Tetragonal CaAl2Sb from first principles

This crystal was modelled from CaIn2Bi (P4/mmm) by replacing Bi by Sb, then replacing In by Al.

How was it computed?
Structure relaxed by r2SCAN in our DFT code. Relaxed separately: the hybrid HSE06 (our DFT code) and PBEsol (GPAW).

Computing times, on virtual CPUs of a shared AMD EPYC server
Method | k-points | One run
r2SCAN (our DFT code) | 9×9×8 | 23 s on 1 CPU
r2SCAN (VASP) | 9×9×8 | not given
PBEsol (GPAW) | 9×9×8 | not given
r2SCAN+SOC (our DFT code) | 9×9×8 | 45 s on 1 CPU
HSE06 (our DFT code) | 7×7×7 | 50 s on 2 CPUs
RPA@r2SCAN (VASP) | n/a | not given
One run is the wall time to compute the 4-atom cell from scratch, at fixed geometry with those k-points, plus any analysis of its bands, orbitals and charges, which differs between methods. The RPA's time for a cell covers about twenty starts of its program, on the primitive cell and several k-meshes, which count as one run.

A machine-learned potential finds that this structure, once disturbed, distorts and gains at least 23 meV per atom. The Fermi velocity is from interpolated bands, which at times puts it 10 to 20% too low. HSE06 tends to make a metal's bands too wide and its moments too large, so a GGA is often nearer to measurement. The density of states is a broadened average over interpolated bands, and can be 20% or more from the value at the Fermi level itself.

Where are the atoms?
data_CaAl2Sb
_symmetry_space_group_name_H-M 'P4/mmm'
_symmetry_Int_Tables_number 123
_cell_length_a 4.395
_cell_length_b 4.395
_cell_length_c 4.661
_cell_angle_alpha 90
_cell_angle_beta 90
_cell_angle_gamma 90
loop_
_atom_site_label
_atom_site_fract_x
_atom_site_fract_y
_atom_site_fract_z
Ca1 0 0 0
Al1 0 0.5 0.5
Sb1 0.5 0.5 0

What is known of its stability?
At 0 K, optPBE-vdW in the program VASP finds it unstable, with imaginary vibration at the zone centre (down to 53i cm⁻¹). The RPA's numerical error is about 5 meV per atom in a crystal with a clear gap and 15 in one without, or at times three times that, so it doesn't resolve smaller differences. In RPA@r2SCAN (VASP), at the r2SCAN geometry, this crystal's formation energy from the elements is −0.246 eV/atom.

What does the calculation predict?
Property | Method and value
Formation energy (eV/atom) | r2SCAN gives −0.233, HSE06 gives −0.234, PBEsol gives −0.266
Volume per atom (Å³) | r2SCAN gives 22.51, HSE06 gives 22.80, PBEsol gives 21.93
Density of states at E_F (states/eV per atom) | r2SCAN gives 0.42, HSE06 gives 0.44, PBEsol gives 0.46
Mean Fermi velocity (10⁵ m/s) | r2SCAN gives 7.6, HSE06 gives 6.7, PBEsol gives 7.1

It has no band gap in r2SCAN. It has none in HSE06 either.